TiNbRu3Cu3Al4 (Pm)

This crystal was modelled from Ti2Ru3Cu3Al4 (Pm; itself made from RuAl by substitution) by replacing 50% of the Ti by Nb in an ordered pattern.

VASP relaxed the cell in PBE, with PBE PAW potentials (Al, Ti_sv, Cu, Nb_sv, Ru_pv), a 500 eV cutoff, Gaussian smearing of 0.1 eV. A copy was also relaxed with the machine-learned potential PET-MAD-S 1.6.

Computing times, on virtual CPUs of a shared server
Method | k-points | One run
PBE (VASP) | 5×10×3 | not given
rSCAN (GPAW) | 5×10×3 | 3.8 min on 8 CPUs
PET-MAD-S 1.6 | n/a | under 1 s on 1 CPU
One run is the wall time to compute the 12-atom cell from scratch, at fixed geometry with those k-points, plus any analysis of its bands, orbitals and charges, which differs between methods.

The density of states is a broadened average over interpolated bands, and can be 20% or more from the value at the Fermi level itself. A review of the runs doubts the density of states, as the average over energy may be far from the value at the Fermi level itself, and can even change the other way.

data_TiNbRu3Cu3Al4
_symmetry_space_group_name_H-M 'Pm'
_symmetry_Int_Tables_number 6
_cell_length_a 6.108
_cell_length_b 3.059
_cell_length_c 9.047
_cell_angle_alpha 90
_cell_angle_beta 90.74
_cell_angle_gamma 90
loop_
_atom_site_label
_atom_site_fract_x
_atom_site_fract_y
_atom_site_fract_z
Al1 0.0004 0 0.9989
Al2 0.5056 0 0.9921
Al3 0.5091 0 0.3339
Al4 0.4938 0 0.6745
Nb1 0.0027 0 0.3365
Ti1 0.0031 0 0.6767
Cu1 0.2659 0.5 0.1567
Cu2 0.7413 0.5 0.1573
Cu3 0.7261 0.5 0.5099
Ru1 0.2509 0.5 0.4941
Ru2 0.2514 0.5 0.8376
Ru3 0.7498 0.5 0.8316

At 0 K, PET-MAD-S 1.6 finds no imaginary vibration in a supercell of 24 atoms.

Formation energy (eV/atom): PBE gives −0.421, PET-MAD-S 1.6 gives −0.462
Volume per atom (Å³): PBE gives 14.09, PET-MAD-S 1.6 gives 13.76
Bulk modulus (GPa): PET-MAD-S 1.6 gives 160
Density of states within 0.4 eV of E_F (states/eV per atom): PBE gives 0.50

It has no band gap in PBE.